Relaxed structures: Hf4TiS6Se4

A uniaxial stress strained Hf4TiS6Se4 along [1-100]. Positive strain is tensile. Indices refer to the conventional cell of the ordered crystal (P3m1). The atoms and the rest of the lattice relaxed, so that the only stress is the imposed one.

Hf4TiS6Se4 (P3m1), relaxed in HSE06+D3(BJ):
{"group": "P3m1", "cell": {"a": 3.6, "c": 28.828}, "sites": [["Hf", "1a", 0, 0, 0.2021], ["Hf", "1a", 0, 0, 0.3981], ["Hf", "1a", 0, 0, 0.6027], ["Hf", "1a", 0, 0, 0.8064], ["S", "1b", "1/3", "2/3", 0.2514], ["S", "1b", "1/3", "2/3", 0.4482], ["S", "1b", "1/3", "2/3", 0.652], ["S", "1b", "1/3", "2/3", 0.8557], ["S", "1c", "2/3", "1/3", 0.3481], ["S", "1c", "2/3", "1/3", 0.9515], ["Se", "1b", "1/3", "2/3", 0.0475], ["Se", "1c", "2/3", "1/3", 0.1454], ["Se", "1c", "2/3", "1/3", 0.5461], ["Se", "1c", "2/3", "1/3", 0.7498], ["Ti", "1a", 0, 0, 0.995]]}

Hf4TiS6Se4 (P3m1), -1% uniaxial strain along [1-100], relaxed in r2SCAN+D3(BJ):
{"group": "Cm", "cell": {"a": 6.244, "b": 3.649, "c": 29.919, "beta": 90.21}, "sites": [["Hf", "2a", 0.4993, 0.5, 0.7974], ["Hf", "2a", 0.4996, 0.5, 0.6019], ["Hf", "2a", 0.4997, 0.5, 0.3974], ["Hf", "2a", 0.4999, 0.5, 0.1938], ["S", "2a", 0.1662, 0.5, 0.6499], ["S", "2a", 0.1669, 0.5, 0.0475], ["S", "2a", 0.3329, 0, 0.5538], ["S", "2a", 0.333, 0, 0.7501], ["S", "2a", 0.3333, 0, 0.3501], ["S", "2a", 0.3337, 0, 0.1465], ["Se", "2a", 0.1663, 0.5, 0.8519], ["Se", "2a", 0.1665, 0.5, 0.4518], ["Se", "2a", 0.1669, 0.5, 0.2482], ["Se", "2a", 0.3324, 0, 0.9543], ["Ti", "2a", 0.0034, 0, 0.0055]]}

Hf4TiS6Se4 (P3m1), -1% uniaxial strain along [1-100], relaxed in rVV10:
{"group": "Cm", "cell": {"a": 6.314, "b": 3.691, "c": 29.889, "beta": 90.2}, "sites": [["Hf", "2a", 0.4987, 0.5, 0.7966], ["Hf", "2a", 0.4994, 0.5, 0.1939], ["Hf", "2a", 0.4997, 0.5, 0.3974], ["Hf", "2a", 0.4999, 0.5, 0.6018], ["S", "2a", 0.1654, 0.5, 0.0481], ["S", "2a", 0.1665, 0.5, 0.6505], ["S", "2a", 0.3326, 0, 0.7488], ["S", "2a", 0.3332, 0, 0.1461], ["S", "2a", 0.3333, 0, 0.5531], ["S", "2a", 0.3335, 0, 0.3495], ["Se", "2a", 0.1658, 0.5, 0.8523], ["Se", "2a", 0.1664, 0.5, 0.2495], ["Se", "2a", 0.1667, 0.5, 0.453], ["Se", "2a", 0.3294, 0, 0.9532], ["Ti", "2a", 0.0095, 0, 0.006]]}

Hf4TiS6Se4 (P3m1), -1% uniaxial strain along [1-100], relaxed in HSE06+D3(BJ):
{"group": "Cm", "cell": {"a": 6.173, "b": 3.607, "c": 28.876, "beta": 90.22}, "sites": [["Hf", "2a", 0.0003, 0, 0.6018], ["Hf", "2a", 0.4996, 0.5, 0.7979], ["Hf", "2a", 0.4998, 0.5, 0.1936], ["Hf", "2a", 0.5, 0.5, 0.3973], ["S", "2a", 0.1666, 0.5, 0.0487], ["S", "2a", 0.1669, 0.5, 0.652], ["S", "2a", 0.3333, 0, 0.7485], ["S", "2a", 0.3335, 0, 0.1442], ["S", "2a", 0.3337, 0, 0.5517], ["S", "2a", 0.3337, 0, 0.3479], ["Se", "2a", 0.1665, 0.5, 0.8547], ["Se", "2a", 0.1666, 0.5, 0.2503], ["Se", "2a", 0.1669, 0.5, 0.454], ["Se", "2a", 0.3328, 0, 0.9524], ["Ti", "2a", 0.4998, 0.5, 0.005]]}

Hf4TiS6Se4 (P3m1), -0.5% uniaxial strain along [1-100], relaxed in r2SCAN+D3(BJ):
{"group": "Cm", "cell": {"a": 6.275, "b": 3.645, "c": 29.896, "beta": 90.1}, "sites": [["Hf", "2a", 0, 0, 0.3973], ["Hf", "2a", 0.0001, 0, 0.7974], ["Hf", "2a", 0.0005, 0, 0.6019], ["Hf", "2a", 0.4996, 0.5, 0.1937], ["S", "2a", 0.1662, 0.5, 0.0474], ["S", "2a", 0.1671, 0.5, 0.6498], ["S", "2a", 0.3332, 0, 0.1465], ["S", "2a", 0.3336, 0, 0.3501], ["S", "2a", 0.3337, 0, 0.7502], ["S", "2a", 0.3338, 0, 0.5539], ["Se", "2a", 0.1664, 0.5, 0.2481], ["Se", "2a", 0.1668, 0.5, 0.4517], ["Se", "2a", 0.1669, 0.5, 0.8519], ["Se", "2a", 0.3326, 0, 0.9543], ["Ti", "2a", 0.4994, 0.5, 0.0055]]}

Hf4TiS6Se4 (P3m1), -0.5% uniaxial strain along [1-100], relaxed in rVV10:
{"group": "Cm", "cell": {"a": 6.346, "b": 3.685, "c": 29.858, "beta": 90.14}, "sites": [["Hf", "2a", 0.0003, 0, 0.6018], ["Hf", "2a", 0.0011, 0, 0.7967], ["Hf", "2a", 0.4998, 0.5, 0.1938], ["Hf", "2a", 0.4999, 0.5, 0.3974], ["S", "2a", 0.1668, 0.5, 0.0481], ["S", "2a", 0.1671, 0.5, 0.6505], ["S", "2a", 0.3333, 0, 0.1461], ["S", "2a", 0.3334, 0, 0.3496], ["S", "2a", 0.3335, 0, 0.5532], ["S", "2a", 0.3346, 0, 0.7489], ["Se", "2a", 0.1669, 0.5, 0.2494], ["Se", "2a", 0.1669, 0.5, 0.453], ["Se", "2a", 0.1682, 0.5, 0.8523], ["Se", "2a", 0.3359, 0, 0.9533], ["Ti", "2a", 0.4921, 0.5, 0.0059]]}

Hf4TiS6Se4 (P3m1), -0.5% uniaxial strain along [1-100], relaxed in HSE06+D3(BJ):
{"group": "Cm", "cell": {"a": 6.204, "b": 3.604, "c": 28.848, "beta": 90.11}, "sites": [["Hf", "2a", 0.0004, 0, 0.1936], ["Hf", "2a", 0.4993, 0.5, 0.6019], ["Hf", "2a", 0.4997, 0.5, 0.3973], ["Hf", "2a", 0.4998, 0.5, 0.7979], ["S", "2a", 0.166, 0.5, 0.6519], ["S", "2a", 0.1672, 0.5, 0.0486], ["S", "2a", 0.3327, 0, 0.5518], ["S", "2a", 0.3332, 0, 0.3479], ["S", "2a", 0.3333, 0, 0.7485], ["S", "2a", 0.3339, 0, 0.1443], ["Se", "2a", 0.1664, 0.5, 0.4539], ["Se", "2a", 0.1666, 0.5, 0.8546], ["Se", "2a", 0.1671, 0.5, 0.2503], ["Se", "2a", 0.3337, 0, 0.9524], ["Ti", "2a", 0.0005, 0, 0.005]]}

Hf4TiS6Se4 (P3m1), +0.5% uniaxial strain along [1-100], relaxed in r2SCAN+D3(BJ):
{"group": "Cm", "cell": {"a": 6.338, "b": 3.638, "c": 29.842, "beta": 90.09}, "sites": [["Hf", "2a", 0.0002, 0, 0.1937], ["Hf", "2a", 0.499, 0.5, 0.7974], ["Hf", "2a", 0.4994, 0.5, 0.6019], ["Hf", "2a", 0.4998, 0.5, 0.3973], ["S", "2a", 0.1659, 0.5, 0.7504], ["S", "2a", 0.1661, 0.5, 0.5541], ["S", "2a", 0.1666, 0.5, 0.3503], ["S", "2a", 0.1671, 0.5, 0.1466], ["S", "2a", 0.3327, 0, 0.6497], ["S", "2a", 0.3339, 0, 0.0472], ["Se", "2a", 0.1666, 0.5, 0.9544], ["Se", "2a", 0.3324, 0, 0.8518], ["Se", "2a", 0.3331, 0, 0.4516], ["Se", "2a", 0.3336, 0, 0.248], ["Ti", "2a", 0.0036, 0, 0.0055]]}

Hf4TiS6Se4 (P3m1), +0.5% uniaxial strain along [1-100], relaxed in rVV10:
{"group": "Cm", "cell": {"a": 6.409, "b": 3.678, "c": 29.795, "beta": 90.04}, "sites": [["Hf", "2a", 0, 0, 0.1938], ["Hf", "2a", 0.4983, 0.5, 0.7967], ["Hf", "2a", 0.4996, 0.5, 0.6019], ["Hf", "2a", 0.4998, 0.5, 0.3973], ["S", "2a", 0.1654, 0.5, 0.7491], ["S", "2a", 0.1664, 0.5, 0.5533], ["S", "2a", 0.1669, 0.5, 0.3497], ["S", "2a", 0.1671, 0.5, 0.1462], ["S", "2a", 0.3326, 0, 0.6504], ["S", "2a", 0.3335, 0, 0.0479], ["Se", "2a", 0.1634, 0.5, 0.9533], ["Se", "2a", 0.3315, 0, 0.8523], ["Se", "2a", 0.333, 0, 0.4529], ["Se", "2a", 0.3332, 0, 0.2493], ["Ti", "2a", 0.0092, 0, 0.0059]]}

Hf4TiS6Se4 (P3m1), +0.5% uniaxial strain along [1-100], relaxed in HSE06+D3(BJ):
{"group": "Cm", "cell": {"a": 6.267, "b": 3.597, "c": 28.799, "beta": 90.1}, "sites": [["Hf", "2a", 0, 0, 0.6019], ["Hf", "2a", 0.4998, 0.5, 0.3972], ["Hf", "2a", 0.4999, 0.5, 0.1936], ["Hf", "2a", 0.4999, 0.5, 0.7979], ["S", "2a", 0.1667, 0.5, 0.5519], ["S", "2a", 0.1668, 0.5, 0.348], ["S", "2a", 0.1668, 0.5, 0.7487], ["S", "2a", 0.1668, 0.5, 0.1444], ["S", "2a", 0.3333, 0, 0.6518], ["S", "2a", 0.3334, 0, 0.0484], ["Se", "2a", 0.1665, 0.5, 0.9525], ["Se", "2a", 0.3333, 0, 0.4538], ["Se", "2a", 0.3334, 0, 0.8545], ["Se", "2a", 0.3334, 0, 0.2502], ["Ti", "2a", 0, 0, 0.005]]}

Hf4TiS6Se4 (P3m1), +1% uniaxial strain along [1-100], relaxed in r2SCAN+D3(BJ):
{"group": "Cm", "cell": {"a": 6.37, "b": 3.634, "c": 29.821, "beta": 90.17}, "sites": [["Hf", "2a", 0.0001, 0, 0.3973], ["Hf", "2a", 0.0003, 0, 0.6019], ["Hf", "2a", 0.4995, 0.5, 0.7975], ["Hf", "2a", 0.4998, 0.5, 0.1936], ["S", "2a", 0.1666, 0.5, 0.7505], ["S", "2a", 0.1669, 0.5, 0.1467], ["S", "2a", 0.1671, 0.5, 0.5542], ["S", "2a", 0.1672, 0.5, 0.3503], ["S", "2a", 0.3326, 0, 0.0471], ["S", "2a", 0.3335, 0, 0.6497], ["Se", "2a", 0.1652, 0.5, 0.9545], ["Se", "2a", 0.3329, 0, 0.8517], ["Se", "2a", 0.3332, 0, 0.2479], ["Se", "2a", 0.3335, 0, 0.4516], ["Ti", "2a", 0.0015, 0, 0.0055]]}

Hf4TiS6Se4 (P3m1), +1% uniaxial strain along [1-100], relaxed in rVV10:
{"group": "Cm", "cell": {"a": 6.441, "b": 3.676, "c": 29.76, "beta": 90.19}, "sites": [["Hf", "2a", 0.0005, 0, 0.7967], ["Hf", "2a", 0.0007, 0, 0.1938], ["Hf", "2a", 0.4999, 0.5, 0.3973], ["Hf", "2a", 0.5, 0.5, 0.6019], ["S", "2a", 0.1667, 0.5, 0.5534], ["S", "2a", 0.167, 0.5, 0.3498], ["S", "2a", 0.1678, 0.5, 0.7492], ["S", "2a", 0.1678, 0.5, 0.1462], ["S", "2a", 0.3333, 0, 0.6503], ["S", "2a", 0.3348, 0, 0.0479], ["Se", "2a", 0.1693, 0.5, 0.9534], ["Se", "2a", 0.3336, 0, 0.4529], ["Se", "2a", 0.3344, 0, 0.8522], ["Se", "2a", 0.3344, 0, 0.2493], ["Ti", "2a", 0.4899, 0.5, 0.0059]]}

Hf4TiS6Se4 (P3m1), +1% uniaxial strain along [1-100], relaxed in HSE06+D3(BJ):
{"group": "Cm", "cell": {"a": 6.298, "b": 3.594, "c": 28.772, "beta": 90.19}, "sites": [["Hf", "2a", 0.0002, 0, 0.1936], ["Hf", "2a", 0.4997, 0.5, 0.7979], ["Hf", "2a", 0.4998, 0.5, 0.3972], ["Hf", "2a", 0.4998, 0.5, 0.6019], ["S", "2a", 0.1666, 0.5, 0.552], ["S", "2a", 0.1668, 0.5, 0.7488], ["S", "2a", 0.1669, 0.5, 0.3481], ["S", "2a", 0.1672, 0.5, 0.1444], ["S", "2a", 0.3331, 0, 0.6518], ["S", "2a", 0.3335, 0, 0.0484], ["Se", "2a", 0.1665, 0.5, 0.9526], ["Se", "2a", 0.3332, 0, 0.8545], ["Se", "2a", 0.3333, 0, 0.4538], ["Se", "2a", 0.3336, 0, 0.2501], ["Ti", "2a", 0.5, 0.5, 0.005]]}

Hf4TiS6Se4 (P3m1), +1% uniaxial strain along [1-100], other dimensions held, relaxed in r2SCAN+D3(BJ):
{"group": "Cm", "cell": {"a": 6.37, "b": 3.641, "c": 29.867, "beta": 90.0}, "sites": [["Hf", "2a", 0.0002, 0, 0.1937], ["Hf", "2a", 0.4989, 0.5, 0.7975], ["Hf", "2a", 0.4996, 0.5, 0.6019], ["Hf", "2a", 0.4998, 0.5, 0.3973], ["S", "2a", 0.1664, 0.5, 0.7506], ["S", "2a", 0.1669, 0.5, 0.5543], ["S", "2a", 0.1674, 0.5, 0.3505], ["S", "2a", 0.1677, 0.5, 0.1468], ["S", "2a", 0.3322, 0, 0.6496], ["S", "2a", 0.3333, 0, 0.047], ["Se", "2a", 0.1667, 0.5, 0.9545], ["Se", "2a", 0.3317, 0, 0.8516], ["Se", "2a", 0.3326, 0, 0.4515], ["Se", "2a", 0.333, 0, 0.2478], ["Ti", "2a", 0.0036, 0, 0.0054]]}

Hf4TiS6Se4 (P3m1), +1% uniaxial strain along [1-100], other dimensions held, relaxed in rVV10:
{"group": "Cm", "cell": {"a": 6.441, "b": 3.682, "c": 29.82, "beta": 90.0}, "sites": [["Hf", "2a", 0.4982, 0.5, 0.7967], ["Hf", "2a", 0.4997, 0.5, 0.6019], ["Hf", "2a", 0.4998, 0.5, 0.3974], ["Hf", "2a", 0.4999, 0.5, 0.1937], ["S", "2a", 0.1658, 0.5, 0.7493], ["S", "2a", 0.167, 0.5, 0.5535], ["S", "2a", 0.1674, 0.5, 0.3499], ["S", "2a", 0.1675, 0.5, 0.1464], ["S", "2a", 0.3324, 0, 0.6502], ["S", "2a", 0.3329, 0, 0.0477], ["Se", "2a", 0.163, 0.5, 0.9534], ["Se", "2a", 0.3311, 0, 0.8521], ["Se", "2a", 0.3327, 0, 0.4527], ["Se", "2a", 0.3328, 0, 0.2491], ["Ti", "2a", 0.0097, 0, 0.0059]]}

Hf4TiS6Se4 (P3m1), +1% uniaxial strain along [1-100], other dimensions held, relaxed in HSE06+D3(BJ):
{"group": "Cm", "cell": {"a": 6.298, "b": 3.6, "c": 28.827, "beta": 90.0}, "sites": [["Hf", "2a", 0.0002, 0, 0.798], ["Hf", "2a", 0.4997, 0.5, 0.3973], ["Hf", "2a", 0.4999, 0.5, 0.1935], ["Hf", "2a", 0.4999, 0.5, 0.6019], ["S", "2a", 0.1673, 0.5, 0.5521], ["S", "2a", 0.1673, 0.5, 0.3482], ["S", "2a", 0.1675, 0.5, 0.1445], ["S", "2a", 0.1678, 0.5, 0.749], ["S", "2a", 0.3326, 0, 0.6516], ["S", "2a", 0.3327, 0, 0.0482], ["Se", "2a", 0.1668, 0.5, 0.9527], ["Se", "2a", 0.3326, 0, 0.4536], ["Se", "2a", 0.3327, 0, 0.2499], ["Se", "2a", 0.333, 0, 0.8544], ["Ti", "2a", 0.4998, 0.5, 0.005]]}
